Relaxed structures: Cd2ZnS2Te

Films of Cd2ZnS2Te with (100) faces were cut to different thicknesses. Each has the bulk's composition, and bare surfaces. Indices refer to the conventional cell of the ordered crystal (Imm2). The in-plane lattice was held at the bulk's, and all atoms relaxed.

Cd2ZnS2Te (Imm2), relaxed in r2SCAN+D4:
{"group": "Imm2", "cell": {"a": 4.154, "b": 4.228, "c": 17.772}, "sites": [["Cd", "2b", 0, 0.5, 0.3236], ["Cd", "2b", 0, 0.5, 0.661], ["S", "2a", 0, 0, 0.2435], ["S", "2a", 0, 0, 0.5811], ["Te", "2a", 0, 0, 0.9275], ["Zn", "2b", 0, 0.5, 0.0133]]}

The (100) surface of Cd2ZnS2Te (Imm2), 4.1 Å film, relaxed in HSE06:
12
Lattice="4.2492 0 0 0 17.8997 0 0 0 15.0672" pbc="T T F"
Te 0 10.043 5.129
Zn 2.125 9.07 6.257
Cd 0 12.07 6.999
S 0 4.004 7.132
S 0 16.586 7.079
Cd 2.125 15.351 7.424
Cd 0 6.401 7.643
S 2.125 12.954 7.935
S 2.125 7.636 7.989
Cd 2.125 3.12 8.068
Zn 0 0.12 8.81
Te 2.125 1.093 9.938

The (100) surface of Cd2ZnS2Te (Imm2), 4.1 Å film, relaxed in PBEsol:
12
Lattice="4.2034 0 0 0 17.7025 0 0 0 15.0672" pbc="T T F"
Te 0 9.922 5.304
Zn 2.102 8.968 6.444
S 0 16.382 6.919
S 0 3.991 6.981
Cd 0 11.948 7.143
Cd 2.102 15.173 7.379
Cd 0 6.322 7.688
Cd 2.102 3.097 7.924
S 2.102 7.531 8.148
S 2.102 12.842 8.086
Zn 0 0.117 8.623
Te 2.102 1.071 9.763

The (100) surface of Cd2ZnS2Te (Imm2), 4.1 Å film, relaxed in r2SCAN:
12
Lattice="4.2428 0 0 0 17.8462 0 0 0 15.0672" pbc="T T F"
Te 0 9.991 5.312
Zn 2.121 9.042 6.445
S 0 16.515 6.92
S 0 4.03 6.984
Cd 0 12.042 7.158
Cd 2.121 15.303 7.377
Cd 0 6.38 7.69
Cd 2.121 3.119 7.91
S 2.121 7.592 8.148
S 2.121 12.953 8.083
Zn 0 0.119 8.622
Te 2.121 1.068 9.756

The (100) surface of Cd2ZnS2Te (Imm2), 4.1 Å film, relaxed in r2SCAN+D4:
12
Lattice="4.2276 0 0 0 17.7718 0 0 0 15.0672" pbc="T T F"
Te 0 9.955 5.324
Zn 2.114 9.006 6.464
S 0 4.013 6.942
S 0 16.448 6.897
Cd 0 11.987 7.188
Cd 2.114 15.235 7.377
Cd 0 6.349 7.691
Cd 2.114 3.101 7.88
S 2.114 12.899 8.125
S 2.114 7.562 8.17
Zn 0 0.12 8.604
Te 2.114 1.069 9.744

The (100) surface of Cd2ZnS2Te (Imm2), 6.2 Å film, relaxed in HSE06:
18
Lattice="4.2492 0 0 0 17.8997 0 0 0 17.1344" pbc="T T F"
Te 0 10.253 6.131
S 0 4.613 6.382
S 0 16.332 6.53
Cd 2.125 3.397 6.777
Zn 2.125 9.029 6.922
Cd 2.125 15.121 6.898
Te 2.125 1.238 8.567
Cd 0 5.92 8.567
S 2.125 7.41 8.567
Cd 0 11.73 8.567
S 2.125 13.226 8.567
Zn 0 17.509 8.567
Zn 2.125 9.029 10.212
Cd 2.125 15.121 10.237
Cd 2.125 3.397 10.357
S 0 16.332 10.605
S 0 4.613 10.753
Te 0 10.253 11.004

The (100) surface of Cd2ZnS2Te (Imm2), 6.2 Å film, relaxed in PBEsol:
18
Lattice="4.2034 0 0 0 17.7025 0 0 0 17.1344" pbc="T T F"
Te 0 10.137 6.138
S 0 4.581 6.38
S 0 16.167 6.534
Cd 2.102 3.378 6.839
Zn 2.102 8.942 6.967
Cd 2.102 14.96 6.951
Te 2.102 1.202 8.567
Cd 0 5.843 8.567
S 2.102 7.317 8.567
Cd 0 11.562 8.567
S 2.102 13.049 8.567
Zn 0 17.296 8.567
Zn 2.102 8.942 10.168
Cd 2.102 14.96 10.184
Cd 2.102 3.378 10.296
S 0 16.167 10.6
S 0 4.581 10.754
Te 0 10.137 10.996

The (100) surface of Cd2ZnS2Te (Imm2), 6.2 Å film, relaxed in r2SCAN:
18
Lattice="4.2428 0 0 0 17.8462 0 0 0 17.1344" pbc="T T F"
Te 0 10.203 6.122
S 0 4.618 6.376
S 0 16.289 6.537
Cd 2.121 3.405 6.808
Zn 2.121 9.011 6.939
Cd 2.121 15.075 6.923
Te 2.121 1.22 8.567
Cd 0 5.911 8.567
S 2.121 7.398 8.567
Cd 0 11.66 8.567
S 2.121 13.159 8.567
Zn 0 17.449 8.567
Zn 2.121 9.011 10.195
Cd 2.121 15.075 10.211
Cd 2.121 3.405 10.327
S 0 16.289 10.598
S 0 4.618 10.759
Te 0 10.203 11.012

The (100) surface of Cd2ZnS2Te (Imm2), 6.2 Å film, relaxed in r2SCAN+D4:
18
Lattice="4.2276 0 0 0 17.7718 0 0 0 17.1344" pbc="T T F"
Te 0 10.164 6.116
S 0 4.611 6.37
S 0 16.223 6.535
Cd 2.114 3.393 6.807
Zn 2.114 8.971 6.937
Cd 2.114 15.004 6.923
Te 2.114 1.218 8.567
Cd 0 5.884 8.567
S 2.114 7.369 8.567
Cd 0 11.599 8.567
S 2.114 13.096 8.567
Zn 0 17.373 8.567
Zn 2.114 8.971 10.197
Cd 2.114 15.004 10.211
Cd 2.114 3.393 10.328
S 0 16.223 10.6
S 0 4.611 10.764
Te 0 10.164 11.018

The (100) surface of Cd2ZnS2Te (Imm2), 8.3 Å film, relaxed in r2SCAN+D4:
24
Lattice="4.2276 0 0 0 17.7718 0 0 0 19.2016" pbc="T T F"
Te 0 9.932 6.277
S 0 16.144 6.328
S 0 4.88 6.359
Cd 2.114 3.652 6.783
Cd 2.114 15.026 6.96
Zn 2.114 8.893 7.31
Zn 0 17.52 8.163
Te 2.114 1.32 8.279
Cd 0 11.683 8.459
Cd 0 5.945 8.625
S 2.114 13.151 8.604
S 2.114 7.371 9.001
S 0 16.257 10.2
S 0 4.265 10.598
Cd 2.114 14.831 10.576
Cd 2.114 2.797 10.742
Te 0 10.206 10.923
Zn 2.114 8.634 11.039
Zn 0 0.007 11.892
Cd 0 6.14 12.242
Cd 0 12.538 12.418
S 2.114 13.765 12.842
Te 2.114 1.046 12.925
S 2.114 7.258 12.874
